Relaxed structures: MgHg2S3

In MgHg2S3, one S atom in 18 (next to 3 Hg and 1 Mg) was replaced by P, Br or I. All runs used one cell of 36 atoms, in which the atoms and the lattice relaxed.

MgHg2S3 (started in Cmc21), relaxed in GAM (VASP):
{"group": "Cm", "cell": {"a": 7.273, "b": 12.595, "c": 6.87, "beta": 90.01}, "sites": [["Hg", "4b", 0.1701, 0.3354, 0.9975], ["Hg", "4b", 0.3305, 0.1642, 0.4976], ["Mg", "2a", 0.162, 0, 0.0013], ["Mg", "2a", 0.3371, 0.5, 0.5012], ["S", "2a", 0.1481, 0, 0.3599], ["S", "2a", 0.3513, 0.5, 0.8598], ["S", "4b", 0.1743, 0.3413, 0.3823], ["S", "4b", 0.3259, 0.1584, 0.8823]]}

P substituting for S (next to 3 Hg and 1 Mg) in MgHg2S3 (Cmc21), 1 in 18, relaxed in r2SCAN (our DFT code):
36
Lattice="-6.154 3.5599 -6.7824 6.1755 3.5704 -6.7965 0.0017 -7.1207 -6.7844" pbc="T T T"
Mg 0.016 1.194 -16.988
S 0.016 -1.089 -16.111
Mg -0.123 -1.094 -13.683
Hg 4.013 -1.277 -13.584
Hg -4.142 -1.219 -13.555
Hg -2.047 2.363 -13.567
Mg 0.021 5.958 -13.569
Hg 2.082 2.343 -13.544
P 1.927 -2.301 -12.81
S -1.991 -2.349 -12.732
S 0.009 1.111 -12.64
Hg 2.043 -2.34 -10.395
Mg 0.019 1.162 -10.177
Hg 4.173 1.169 -10.192
Hg -2.068 4.774 -10.187
Hg 2.103 4.751 -10.17
Hg -1.98 -2.3 -10.142
Hg -4.099 1.21 -10.108
S -1.944 -4.755 -9.381
S 2.023 2.318 -9.382
S 1.996 -4.74 -9.322
S -4.167 -1.23 -9.334
S 4.173 -1.238 -9.331
S -1.952 2.356 -9.331
S 0.05 -1.086 -9.21
Mg 0.037 -1.189 -6.776
Hg 2.056 2.487 -6.778
Hg -1.985 2.324 -6.741
S -1.95 -2.367 -5.963
S -4.161 1.213 -5.962
S 4.175 1.222 -5.972
S -0.02 -6.016 -5.861
S 2.007 -2.358 -5.91
S 0.053 1.072 -5.849
Mg 0.035 1.174 -3.394
S 0.001 -1.089 -2.446

P substituting for S (next to 3 Hg and 1 Mg) in MgHg2S3 (Cmc21), 1 in 18, relaxed in PBEsol (our DFT code):
36
Lattice="-6.112 3.5334 -6.7388 6.133 3.5428 -6.7531 0.0023 -7.0748 -6.7452" pbc="T T T"
Mg 0.015 1.193 -16.887
S 0.02 -1.097 -16.031
Mg -0.116 -1.102 -13.602
Hg 3.995 -1.272 -13.499
Hg -4.101 -1.216 -13.474
Hg -2.029 2.342 -13.479
Hg 2.07 2.32 -13.462
Mg 0.019 5.903 -13.484
P 1.923 -2.296 -12.719
S -1.986 -2.351 -12.644
S 0.011 1.111 -12.575
Hg 2.033 -2.324 -10.309
Hg -1.974 -2.297 -10.083
Hg -4.068 1.199 -10.052
Mg 0.017 1.155 -10.114
Hg 4.137 1.165 -10.126
Hg -2.051 4.742 -10.124
Hg 2.088 4.715 -10.107
S -1.944 -4.721 -9.312
S 1.998 -4.7 -9.261
S -4.123 -1.214 -9.268
S 4.13 -1.221 -9.266
S -1.953 2.348 -9.266
S 2.018 2.308 -9.31
S 0.047 -1.099 -9.166
Mg 0.033 -1.194 -6.733
Hg -1.98 2.307 -6.704
Hg 2.039 2.461 -6.734
S -1.953 -2.366 -5.916
S 2.008 -2.355 -5.87
S -4.119 1.19 -5.915
S 4.128 1.203 -5.927
S -0.016 -5.964 -5.845
S 0.049 1.075 -5.83
Mg 0.036 1.173 -3.378
S 0.002 -1.097 -2.447

P substituting for S (next to 3 Hg and 1 Mg) in MgHg2S3 (Cmc21), 1 in 18, relaxed in GAM (VASP):
36
Lattice="-6.2831 3.6294 -6.9008 6.2951 3.6354 -6.9087 0.0008 -7.2575 -6.901" pbc="T T T"
Mg 0.018 1.197 -17.274
S 0.008 -1.076 -16.336
Mg -0.105 -1.109 -13.891
Hg 4.086 -1.313 -13.781
Hg -4.243 -1.233 -13.797
Hg -2.092 2.419 -13.816
Hg 2.106 2.389 -13.775
Mg 0.018 6.088 -13.805
S -2.003 -2.364 -12.972
P 1.964 -2.344 -13.016
S 0 1.101 -12.833
Hg 2.063 -2.393 -10.564
Mg 0.012 1.171 -10.352
Hg 4.247 1.207 -10.35
Hg 2.116 4.84 -10.359
Hg -2.022 -2.377 -10.296
Hg -4.2 1.228 -10.3
Hg -2.088 4.854 -10.347
S -1.97 -4.886 -9.551
S 2.019 2.347 -9.554
S 2.007 -4.882 -9.507
S -4.278 -1.271 -9.52
S 4.297 -1.274 -9.518
S -1.975 2.368 -9.516
S 0.029 -1.077 -9.351
Mg 0.025 -1.185 -6.898
Hg -2.023 2.383 -6.853
Hg 2.084 2.549 -6.874
S -1.971 -2.378 -6.082
S 2.011 -2.372 -6.051
S -4.277 1.261 -6.092
S 4.296 1.267 -6.086
S -0.003 -6.168 -5.931
S 0.034 1.07 -5.92
Mg 0.023 1.174 -3.448
S 0.006 -1.086 -2.466

P substituting for S (next to 3 Hg and 1 Mg) in MgHg2S3 (Cmc21), 1 in 18, relaxed in HSE06 (our DFT code):
36
Lattice="-6.1736 3.5406 -6.7788 6.2013 3.5778 -6.7844 -0.0184 -7.0959 -6.7698" pbc="T T T"
Mg 0.008 1.211 -16.952
S -0.006 -1.082 -16.088
Mg -0.127 -1.121 -13.655
Hg -2.027 2.372 -13.557
Mg 0.028 5.959 -13.552
Hg 4.037 -1.258 -13.504
Hg -4.159 -1.189 -13.527
Hg 2.09 2.353 -13.533
P 1.95 -2.297 -12.773
S -2.021 -2.334 -12.708
S 0.02 1.109 -12.638
Hg 2.017 -2.354 -10.347
Mg 0.014 1.163 -10.169
Hg 4.185 1.185 -10.169
Hg -2.061 4.757 -10.169
Hg 2.116 4.779 -10.157
Hg -2.005 -2.319 -10.12
Hg -4.127 1.201 -10.115
S 2.022 2.332 -9.382
S -1.979 -4.751 -9.34
S 1.989 -4.736 -9.3
S -4.186 -1.227 -9.324
S 4.167 -1.217 -9.319
S -1.974 2.341 -9.332
S 0.027 -1.089 -9.207
Mg 0.027 -1.177 -6.766
Hg 2.037 2.439 -6.808
Hg -2.017 2.333 -6.749
S -1.967 -2.348 -5.95
S -4.175 1.207 -5.954
S 4.184 1.255 -5.958
S 2.025 -2.313 -5.912
S 0.033 1.097 -5.851
S -0.009 -5.977 -5.847
Mg 0.027 1.178 -3.387
S -0.005 -1.093 -2.45

Br substituting for S (next to 3 Hg and 1 Mg) in MgHg2S3 (Cmc21), 1 in 18, relaxed in r2SCAN (our DFT code):
36
Lattice="-6.2203 3.5967 -6.8184 6.2171 3.5973 -6.8152 -0.0021 -7.2017 -6.8209" pbc="T T T"
Mg -0.021 1.192 -17.039
S -0.036 -1.069 -16.095
Hg 4.58 -1.021 -13.787
Mg -0.058 -1.163 -13.656
Hg 2.001 2.4 -13.697
Mg 0.006 5.998 -13.669
Hg -4.117 -1.248 -13.579
Hg -2.018 2.349 -13.571
S -1.987 -2.407 -12.829
Br 2.018 -2.392 -12.811
S -6.191 -2.549 -12.68
S 0.009 1.072 -12.688
Hg -2.093 -2.371 -10.255
Hg -4.183 1.239 -10.274
Mg -0.009 1.19 -10.241
Hg 4.184 1.257 -10.227
Hg -2.064 4.829 -10.193
Hg 1.993 4.863 -10.21
Hg 2.051 -2.361 -9.726
S -2.01 -4.826 -9.453
S 1.979 -4.851 -9.383
S -4.239 -1.212 -9.447
S 4.241 -1.186 -9.377
S -2.013 2.367 -9.447
S 1.988 2.379 -9.447
S -0.063 -1.068 -9.26
Hg 2.055 1.913 -6.979
Hg -2.126 2.356 -6.885
Mg -0.061 -1.167 -6.791
S 1.97 -2.362 -6.048
S -2.05 -2.346 -5.996
S -4.24 1.217 -5.985
S 4.251 1.218 -5.975
S -0.057 1.102 -5.877
Mg -0.008 1.193 -3.425
S 0.007 -1.072 -2.484

Br substituting for S (next to 3 Hg and 1 Mg) in MgHg2S3 (Cmc21), 1 in 18, relaxed in PBEsol (our DFT code):
36
Lattice="-6.1779 3.5712 -6.7716 6.176 3.5712 -6.7698 -0.0009 -7.1471 -6.7732" pbc="T T T"
Mg -0.013 1.191 -16.923
S -0.027 -1.078 -16.003
Hg 4.513 -1.026 -13.682
Mg -0.066 -1.154 -13.566
Hg 2.002 2.38 -13.599
Mg 0.011 5.943 -13.58
Hg -4.099 -1.238 -13.496
Hg -2.01 2.338 -13.488
S -1.991 -2.394 -12.731
Br 2.021 -2.382 -12.706
S 0.014 1.087 -12.619
Hg -2.08 -2.35 -10.183
Hg -4.149 1.229 -10.206
Mg -0.009 1.195 -10.172
Hg 4.151 1.244 -10.154
Hg -2.048 4.792 -10.126
Hg 1.993 4.824 -10.144
Hg 2.034 -2.34 -9.683
S -2.008 -4.778 -9.381
S -4.193 -1.191 -9.37
S -2.015 2.359 -9.37
S 1.992 2.373 -9.374
S 1.986 -4.808 -9.313
S 4.203 -1.17 -9.306
S -0.065 -1.071 -9.215
Hg 2.042 1.932 -6.918
Hg -2.107 2.344 -6.832
Mg -0.052 -1.168 -6.748
S 1.978 -2.356 -5.996
S -2.046 -2.336 -5.942
S -0.058 1.11 -5.85
S -4.192 1.2 -5.935
S 4.21 1.202 -5.925
S 0.028 -6.088 -5.836
Mg -0.006 1.189 -3.4
S 0.009 -1.083 -2.484

Br substituting for S (next to 3 Hg and 1 Mg) in MgHg2S3 (Cmc21), 1 in 18, relaxed in GAM (VASP):
36
Lattice="-6.3499 3.6683 -6.9439 6.3464 3.6684 -6.9407 -0.0018 -7.3389 -6.9435" pbc="T T T"
Mg -0.027 1.199 -17.362
S -0.033 -1.06 -16.381
Hg 4.635 -1.055 -14.027
Mg -0.118 -1.123 -13.933
Hg 2.05 2.467 -13.935
Mg -0.001 6.142 -13.923
Hg -4.218 -1.27 -13.806
Hg -2.05 2.406 -13.8
S -2.011 -2.415 -13.076
Br 1.99 -2.385 -13.082
S 0.007 1.083 -12.893
Hg -2.116 -2.41 -10.427
Mg -0.01 1.19 -10.426
Hg -4.28 1.258 -10.429
Hg 4.281 1.253 -10.416
Hg -2.101 4.921 -10.382
Hg 2.045 4.94 -10.378
Hg 2.091 -2.421 -9.948
S 1.998 -4.962 -9.571
S -2.006 -4.94 -9.636
S -4.358 -1.271 -9.629
S 4.348 -1.255 -9.567
S -2.02 2.389 -9.628
S 2.003 2.383 -9.631
S -0.037 -1.065 -9.4
Hg 2.096 2.003 -7.089
Hg -2.144 2.4 -6.997
Mg -0.038 -1.179 -6.912
S 1.994 -2.387 -6.153
S -2.04 -2.37 -6.131
S -4.357 1.282 -6.113
S 4.357 1.275 -6.114
S 0.006 -6.279 -5.954
S -0.031 1.086 -5.962
Mg 0.005 1.198 -3.492
S -0.002 -1.065 -2.504

Br substituting for S (next to 3 Hg and 1 Mg) in MgHg2S3 (Cmc21), 1 in 18, relaxed in HSE06 (our DFT code):
36
Lattice="-6.2236 3.5966 -6.8155 6.2222 3.5964 -6.8144 -0.0005 -7.1973 -6.8172" pbc="T T T"
Mg -0.014 1.194 -17.032
S -0.028 -1.079 -16.104
Hg 4.562 -1.023 -13.782
Mg -0.082 -1.143 -13.66
Hg 2.012 2.404 -13.687
Mg 0.008 5.997 -13.661
Hg -4.128 -1.244 -13.576
Hg -2.019 2.357 -13.569
S -2 -2.398 -12.82
Br 1.999 -2.373 -12.808
S 0.008 1.092 -12.69
Hg -2.089 -2.368 -10.251
Hg -4.181 1.234 -10.262
Mg -0.009 1.192 -10.233
Hg 4.188 1.247 -10.228
Hg -2.057 4.822 -10.2
Hg 2.006 4.851 -10.211
Hg 2.052 -2.364 -9.735
S -2.009 -4.82 -9.446
S 1.997 -4.847 -9.377
S -4.229 -1.212 -9.435
S 4.237 -1.192 -9.371
S -2.018 2.37 -9.435
S 2.001 2.372 -9.44
S -0.053 -1.078 -9.261
Hg 2.051 1.934 -6.97
Hg -2.116 2.361 -6.874
Mg -0.05 -1.172 -6.783
S 1.987 -2.364 -6.037
S -2.047 -2.348 -5.991
S -4.231 1.221 -5.981
S 4.242 1.221 -5.977
S 0.023 -6.126 -5.869
S -0.05 1.106 -5.877
Mg -0.002 1.19 -3.416
S 0.006 -1.087 -2.488

I substituting for S (next to 3 Hg and 1 Mg) in MgHg2S3 (Cmc21), 1 in 18, relaxed in r2SCAN (our DFT code):
36
Lattice="-6.2392 3.6079 -6.8394 6.2324 3.6039 -6.8352 0.0001 -7.2171 -6.8401" pbc="T T T"
Mg -0.022 1.206 -17.101
S -0.05 -1.07 -16.192
Mg -0.194 -1.086 -13.768
Hg 2.021 2.411 -13.74
Mg 0.008 6.012 -13.708
Hg -4.141 -1.252 -13.587
Hg -2.029 2.37 -13.576
S -2.013 -2.417 -12.865
I 2.064 -2.42 -12.82
S 0.004 1.096 -12.726
Hg -2.083 -2.353 -10.284
Hg -4.192 1.244 -10.285
Mg -0.015 1.19 -10.273
Hg 4.215 1.222 -10.261
Hg -2.107 4.846 -10.241
Hg 2.01 4.86 -10.232
Hg 2.056 -2.363 -9.692
S -1.998 -4.825 -9.513
S -4.247 -1.216 -9.474
S -2.015 2.38 -9.475
S 2.005 2.359 -9.508
S 1.981 -4.867 -9.374
S 4.266 -1.2 -9.366
S -0.064 -1.06 -9.261
Hg -1.604 -4.598 -7.038
Hg 2.05 1.872 -7.045
Hg -2.127 2.347 -6.91
Mg -0.055 -1.171 -6.793
S 1.979 -2.369 -6.05
S -2.044 -2.346 -6.012
S -4.249 1.222 -6.003
S 4.257 1.221 -5.999
S 0.028 -6.154 -5.884
S -0.055 1.097 -5.891
Mg 0.004 1.191 -3.435
S 0.007 -1.077 -2.488

I substituting for S (next to 3 Hg and 1 Mg) in MgHg2S3 (Cmc21), 1 in 18, relaxed in PBEsol (our DFT code):
36
Lattice="-6.1949 3.5809 -6.7918 6.1905 3.5781 -6.7892 0.0002 -7.1622 -6.7922" pbc="T T T"
Mg -0.013 1.206 -16.986
S -0.038 -1.079 -16.103
Hg 4.553 -1.001 -13.763
Mg -0.214 -1.07 -13.683
Hg 2.023 2.391 -13.641
Mg 0.014 5.955 -13.617
Hg -4.118 -1.245 -13.506
Hg -2.017 2.355 -13.496
S -2.014 -2.408 -12.762
I 2.051 -2.401 -12.722
S 0.014 1.111 -12.652
Hg -2.069 -2.333 -10.208
Hg -4.156 1.233 -10.219
Mg -0.015 1.193 -10.2
Hg 4.179 1.212 -10.186
Hg -2.085 4.807 -10.173
Hg 2.014 4.819 -10.162
Hg 2.038 -2.343 -9.657
S -1.996 -4.778 -9.437
S -4.2 -1.195 -9.396
S -2.017 2.372 -9.396
S 2.007 2.353 -9.431
S 1.987 -4.824 -9.305
S 4.225 -1.184 -9.298
S -0.066 -1.065 -9.214
Hg 2.036 1.898 -6.977
Hg -2.108 2.333 -6.855
Mg -0.042 -1.174 -6.748
S 1.99 -2.365 -5.998
S -2.038 -2.335 -5.958
S 0.025 -6.096 -5.861
S -0.057 1.102 -5.864
S -4.2 1.203 -5.948
S 4.215 1.204 -5.95
Mg 0.007 1.185 -3.408
S 0.008 -1.091 -2.488

I substituting for S (next to 3 Hg and 1 Mg) in MgHg2S3 (Cmc21), 1 in 18, relaxed in GAM (VASP):
36
Lattice="-6.3728 3.6818 -6.9675 6.3633 3.6761 -6.9618 0.0002 -7.3576 -6.9645" pbc="T T T"
Mg -0.03 1.215 -17.426
S -0.053 -1.056 -16.472
Hg 4.686 -1.024 -14.104
Mg -0.254 -1.061 -14.045
Hg 2.062 2.477 -13.986
Mg -0.002 6.157 -13.967
Hg -4.251 -1.282 -13.823
Hg -2.057 2.429 -13.813
S -2.044 -2.422 -13.116
I 2.043 -2.42 -13.09
S -0.007 1.093 -12.939
Hg -2.114 -2.399 -10.454
Mg -0.015 1.189 -10.464
Hg -4.295 1.268 -10.458
Hg 4.308 1.236 -10.448
Hg -2.137 4.936 -10.426
Hg 2.06 4.944 -10.414
Hg 2.103 -2.424 -9.909
S -1.995 -4.941 -9.688
S -4.371 -1.27 -9.663
S -2.024 2.398 -9.662
S 2.013 2.369 -9.687
S 2.004 -4.981 -9.568
S 4.376 -1.259 -9.562
S -0.039 -1.059 -9.409
Hg 2.095 1.96 -7.149
Hg -2.149 2.396 -7.026
Mg -0.035 -1.18 -6.922
S 2.002 -2.394 -6.167
S -2.036 -2.365 -6.147
S -4.37 1.286 -6.137
S 4.37 1.27 -6.137
S 0.01 -6.293 -5.975
S -0.031 1.082 -5.977
Mg 0.016 1.201 -3.501
S 0.001 -1.067 -2.509

I substituting for S (next to 3 Hg and 1 Mg) in MgHg2S3 (Cmc21), 1 in 18, relaxed in HSE06 (our DFT code):
36
Lattice="-6.2414 3.607 -6.8358 6.2358 3.6032 -6.8327 0.0005 -7.2117 -6.835" pbc="T T T"
Mg -0.016 1.21 -17.089
S -0.042 -1.077 -16.192
Hg 4.601 -1.001 -13.854
Mg -0.218 -1.065 -13.767
Hg 2.03 2.415 -13.728
Mg 0.009 6.01 -13.698
Hg -4.149 -1.249 -13.589
Hg -2.029 2.377 -13.581
S -2.024 -2.407 -12.853
I 2.046 -2.401 -12.817
S 0.003 1.116 -12.724
Hg -2.082 -2.355 -10.276
Hg -4.191 1.239 -10.277
Mg -0.016 1.191 -10.261
Hg 4.211 1.224 -10.258
Hg -2.092 4.835 -10.241
Hg 2.021 4.85 -10.235
Hg 2.057 -2.367 -9.714
S -1.999 -4.82 -9.497
S -4.237 -1.215 -9.462
S -2.023 2.38 -9.461
S 2.012 2.356 -9.491
S 1.999 -4.863 -9.371
S 4.258 -1.2 -9.365
S -0.056 -1.074 -9.263
Hg 2.047 1.901 -7.024
Hg -2.117 2.353 -6.897
Mg -0.043 -1.176 -6.787
S 1.996 -2.371 -6.041
S -2.041 -2.347 -6.006
S -4.24 1.225 -5.998
S 4.249 1.222 -5.998
S 0.025 -6.134 -5.89
S -0.049 1.1 -5.891
Mg 0.009 1.187 -3.424
S 0.005 -1.093 -2.493
